Crystal record: Au4In7Sb (R3m)

The starting structure is that of AuIn2 (Fm-3m), with 1/8 of the In replaced by Sb in one ordered arrangement.

PBE: plane-wave DFT (VASP), gave the structure
SevenNet-0: machine-learned potential, relaxed for itself

Computing times, on virtual CPUs of a shared server
Method | k-points | Work | Runs | Total CPU time
PBE (VASP) | 7×7×7 | 5 cells of 12 atoms, relaxed | 26 | 8.5 h
rSCAN (VASP) | 7×7×7 | 2 cells of 12 atoms, fixed geometry | 12 | 2.9 h
SevenNet-0 | n/a | 5 cells of 12 atoms, relaxed, some with phonons and elastic constants | 392 | 5.3 min
This crystal was computed as one of a series. A total includes any relaxation, mostly from another method's geometry, and further runs for band edges, spin states, other properties or references, whose cells and meshes can differ.

The density of states is a broadened average over interpolated bands, and can be 20% or more from the value at the Fermi level itself.

Trigonal, R3m (No. 160, hexagonal axes), with a = 4.726 Å, c = 46.806 Å
In 3a (0, 0, 0.0637), 3a (0, 0, 0.8127), 3a (0, 0, 0.4387), 3a (0, 0, 0.5622), 3a (0, 0, 0.1874), 3a (0, 0, 0.3107), 3a (0, 0, 0.9369)
Sb 3a (0, 0, 0.6883)
Au 3a (0, 0, 0.9991), 3a (0, 0, 0.7510), 3a (0, 0, 0.5003), 3a (0, 0, 0.2492)

At 0 K, SevenNet-0 finds no imaginary vibration in a supercell of 48 atoms.

Property | Method and value
Formation energy (eV/atom) | PBE gives −0.212, SevenNet-0 gives −0.221
Volume per atom (Å³) | PBE gives 25.15, SevenNet-0 gives 25.24
Bulk modulus (GPa) | SevenNet-0 gives 47
Density of states within 0.4 eV of E_F (states/eV per atom) | PBE gives 0.36

It has no band gap in PBE.